Relaxed structures: Ti3VGeSi7

One point defect at a time was put into Ti3VGeSi7: Si vacancy (site 6 of 7); Ti vacancy (next to 10 Si); Ti vacancy (next to 2 Ge, 8 Si and 4 Ti). The perfect cell has 36 atoms. Its lattice was held, and the atoms relaxed.

Ti3VGeSi7 (P2), relaxed in r2SCAN:
{"group": "P2", "cell": {"a": 4.756, "b": 8.207, "c": 4.863, "beta": 119.23}, "sites": [["Ge", "1d", 0.5, 0.0825, 0.5], ["Si", "1a", 0, 0.165, 0], ["Si", "1a", 0, 0.837, 0], ["Si", "1b", 0, 0.589, 0.5], ["Si", "1b", 0, 0.9058, 0.5], ["Si", "1c", 0.5, 0.3397, 0], ["Si", "1c", 0.5, 0.6617, 0], ["Si", "1d", 0.5, 0.4206, 0.5], ["Ti", "1a", 0, 0.5008, 0], ["Ti", "1b", 0, 0.252, 0.5], ["Ti", "1c", 0.5, 0.9979, 0], ["V", "1d", 0.5, 0.748, 0.5]]}

Ti3VGeSi7 (P2), relaxed in PBEsol:
{"group": "P2", "cell": {"a": 4.74, "b": 8.154, "c": 4.852, "beta": 119.21}, "sites": [["Ge", "1d", 0.5, 0.0819, 0.5], ["Si", "1a", 0, 0.1662, 0], ["Si", "1a", 0, 0.8362, 0], ["Si", "1b", 0, 0.5875, 0.5], ["Si", "1b", 0, 0.9078, 0.5], ["Si", "1c", 0.5, 0.3382, 0], ["Si", "1c", 0.5, 0.6629, 0], ["Si", "1d", 0.5, 0.4208, 0.5], ["Ti", "1a", 0, 0.5008, 0], ["Ti", "1b", 0, 0.2517, 0.5], ["Ti", "1c", 0.5, 0.9981, 0], ["V", "1d", 0.5, 0.748, 0.5]]}

A neutral Si vacancy (site 6 of 7) in Ti3VGeSi7 (P2), 36-atom cell, relaxed in r2SCAN:
35
Lattice="0 8.2069 0 -7.1322 0 -4.2404 -7.1356 0 4.2463" pbc="T T T"
Si -7.13 1.363 -4.228
Ti -7.131 4.076 -4.233
Si -10.707 0.763 -2.109
Si -5.944 1.085 -2.119
V -8.399 2.042 -2.124
Si -10.717 3.351 -2.103
Si -8.244 4.675 -2.098
Si -3.644 4.675 -2.14
Ti -10.695 6.112 -2.109
Ti -5.944 6.185 -2.119
Ge -8.304 7.548 -2.125
Ge -3.584 7.548 -2.114
Ti -11.904 0.023 0.024
Ti -7.12 0.023 -0.016
Ti -2.378 0.028 0.001
Si -9.512 1.345 0.004
Si -4.759 1.363 -0.01
Si -7.122 2.79 -0.047
Si -2.378 2.789 0.001
Ti -9.512 4.11 0.004
Ti -4.757 4.076 -0.006
Si -11.915 5.365 0.029
Si -7.108 5.365 -0.021
Si -2.378 5.406 0.001
Si -4.754 6.844 0.006
Si -9.512 6.859 0.004
Si -11.902 2.79 0.055
Si -8.316 0.763 2.117
V -10.625 2.042 2.132
V -5.946 2.057 2.124
Si -8.306 3.351 2.111
Si -5.946 4.732 2.124
Ti -8.329 6.112 2.116
Ge -5.946 7.527 2.124
Si -7.137 6.844 4.242

A neutral Si vacancy (site 6 of 7) in Ti3VGeSi7 (P2), 36-atom cell, relaxed in PBEsol:
35
Lattice="0 8.1536 0 -7.1086 0 -4.2328 -7.1108 0 4.2365" pbc="T T T"
Si -7.109 1.359 -4.224
Ti -7.105 4.051 -4.224
Si -10.669 0.742 -2.105
Si -5.924 1.044 -2.116
V -8.367 2.028 -2.122
Si -10.682 3.343 -2.098
Si -8.211 4.643 -2.093
Si -3.637 4.643 -2.138
Ti -10.659 6.077 -2.108
Ti -5.924 6.145 -2.116
Ge -8.275 7.499 -2.121
Ge -3.573 7.499 -2.11
Si -7.088 2.769 -0.063
Ti -11.863 0.02 0.023
Ti -7.096 0.02 -0.018
Ti -2.37 0.022 0.001
Si -9.48 1.349 0.002
Si -4.74 1.359 -0.007
Si -2.37 2.762 0.001
Ti -9.48 4.084 0.002
Ti -4.743 4.051 -0.008
Si -11.872 5.355 0.021
Si -7.088 5.355 -0.016
Si -2.37 5.381 0.001
Si -9.48 6.802 0.002
Si -4.738 6.789 0.005
Si -11.871 2.769 0.068
Si -8.29 0.742 2.11
V -10.592 2.028 2.127
V -5.925 2.046 2.119
Si -8.277 3.343 2.103
Si -5.925 4.7 2.119
Ti -8.3 6.077 2.113
Ge -5.925 7.486 2.119
Si -7.112 6.789 4.233

A neutral Ti vacancy (next to 10 Si) in Ti3VGeSi7 (P2), 36-atom cell, relaxed in r2SCAN:
35
Lattice="0 8.2069 0 -7.1322 0 -4.2404 -7.1356 0 4.2463" pbc="T T T"
Si -6.04 3.466 -2.195
Si -8.237 4.67 -2.208
Si -5.955 0.818 -2.119
V -8.332 2.044 -2.097
V -3.566 2.092 -2.12
Si -3.566 4.733 -2.12
Ti -5.945 6.174 -2.105
Ge -8.33 7.51 -2.119
Ge -3.566 7.534 -2.12
Ti -11.891 0.021 0.009
Ti -7.134 0.008 0.003
Ti -2.377 0.021 -0.004
Si 0 1.31 0
Si -9.514 1.357 0.006
Si -4.753 1.357 0
Si -11.91 2.777 -0.009
Si -7.134 2.794 0.003
Si -2.358 2.777 0.015
Ti -9.503 4.092 0.002
Ti -4.765 4.092 0.004
Si -11.9 5.413 0.023
Si -7.134 5.388 0.003
Si -2.368 5.413 -0.017
Si -9.522 6.829 -0.005
Si -4.745 6.829 0.011
Si 0 6.887 0
Si -8.313 0.818 2.125
Si -3.568 0.781 2.123
V -5.936 2.044 2.102
Si -3.568 3.36 2.123
Ti -3.568 6.087 2.123
Ti -8.323 6.174 2.111
Ge -5.938 7.51 2.125
Si -8.228 3.466 2.201
Si -6.031 4.67 2.214

A neutral Ti vacancy (next to 10 Si) in Ti3VGeSi7 (P2), 36-atom cell, relaxed in PBEsol:
35
Lattice="0 8.1536 0 -7.1086 0 -4.2328 -7.1108 0 4.2365" pbc="T T T"
Si -6.017 3.446 -2.194
Si -8.214 4.649 -2.206
Si -5.936 0.792 -2.117
V -8.303 2.032 -2.095
V -3.554 2.08 -2.116
Si -3.554 4.703 -2.116
Ti -5.923 6.135 -2.101
Ge -8.298 7.466 -2.118
Ge -3.554 7.493 -2.116
Ti -11.85 0.018 0.007
Ti -7.11 0.007 0.002
Ti -2.369 0.018 -0.004
Si 0 1.325 0
Si -9.481 1.353 0.006
Si -4.738 1.353 -0.002
Si -11.865 2.747 -0.012
Si -2.354 2.747 0.016
Si -7.11 2.769 0.002
Ti -9.47 4.065 0.001
Ti -4.749 4.065 0.002
Si -11.854 5.395 0.022
Si -7.11 5.365 0.002
Si -2.365 5.395 -0.018
Si -9.487 6.777 -0.007
Si -4.732 6.777 0.01
Si 0 6.809 0
Si -8.284 0.792 2.12
Si -3.555 0.756 2.118
V -5.916 2.032 2.099
Si -3.555 3.353 2.118
Ti -8.296 6.135 2.105
Ti -3.555 6.052 2.118
Ge -5.921 7.466 2.122
Si -8.202 3.446 2.198
Si -6.006 4.649 2.209

A neutral Ti vacancy (next to 2 Ge, 8 Si and 4 Ti) in Ti3VGeSi7 (P2), 36-atom cell, relaxed in r2SCAN:
35
Lattice="0 8.2069 0 -7.1322 0 -4.2404 -7.1356 0 4.2463" pbc="T T T"
Si -7.134 1.304 -4.237
Si -7.028 6.774 -4.179
Si -10.678 0.751 -2.125
Si -5.944 0.844 -2.119
V -8.33 2.068 -2.118
Si -10.69 3.382 -2.107
Si -5.944 3.385 -2.119
Si -8.317 4.727 -2.136
Si -3.571 4.727 -2.103
Ge -8.266 7.526 -2.116
Ge -3.622 7.526 -2.123
Si -7.052 5.488 -0.059
Si -4.861 6.774 -0.06
Ti -11.882 0.053 -0.01
Ti -7.142 0.053 0.017
Si -9.512 1.349 0.004
Si -4.754 1.304 -0.001
Si -11.894 2.806 0.014
Si -7.13 2.806 -0.006
Si -2.378 2.766 0.001
Ti -4.748 4.062 0.02
Ti -9.512 4.152 0.004
Si -2.378 5.42 0.001
Si -9.512 6.87 0.004
Ti -2.378 8.164 0.001
Si -11.972 5.488 0.066
Si -8.346 0.751 2.132
V -10.694 2.068 2.126
V -5.946 2.068 2.124
Si -8.334 3.382 2.115
Si -5.946 4.776 2.124
Ti -8.318 6.143 2.126
Ti -3.573 6.143 2.122
Ge -5.946 7.517 2.124
Ti -7.143 4.062 4.228

A neutral Ti vacancy (next to 2 Ge, 8 Si and 4 Ti) in Ti3VGeSi7 (P2), 36-atom cell, relaxed in PBEsol:
35
Lattice="0 8.1536 0 -7.1086 0 -4.2328 -7.1108 0 4.2365" pbc="T T T"
Si -7.111 1.304 -4.231
Si -7.009 6.726 -4.168
Si -10.643 0.731 -2.121
Si -5.924 0.817 -2.116
V -8.303 2.055 -2.115
Si -10.657 3.371 -2.104
Si -5.924 3.388 -2.116
Si -8.294 4.697 -2.134
Si -3.554 4.697 -2.098
Ge -8.243 7.481 -2.111
Ge -3.605 7.481 -2.121
Si -7.033 5.458 -0.066
Si -4.839 6.726 -0.064
Ti -11.841 0.05 -0.012
Ti -7.118 0.05 0.017
Si -4.738 1.304 -0.001
Si -9.48 1.351 0.002
Si -2.37 2.736 0.001
Si -11.854 2.776 0.012
Si -7.105 2.776 -0.007
Ti -4.732 4.037 0.02
Ti -9.48 4.123 0.002
Si -2.37 5.399 0.001
Si -9.48 6.814 0.002
Ti -2.37 8.111 0.001
Si -11.926 5.458 0.071
Si -8.317 0.731 2.126
V -10.656 2.055 2.12
V -5.925 2.054 2.119
Si -8.302 3.371 2.109
Si -5.925 4.743 2.119
Ti -8.289 6.104 2.12
Ti -3.562 6.104 2.117
Ge -5.925 7.473 2.119
Ti -7.119 4.037 4.218
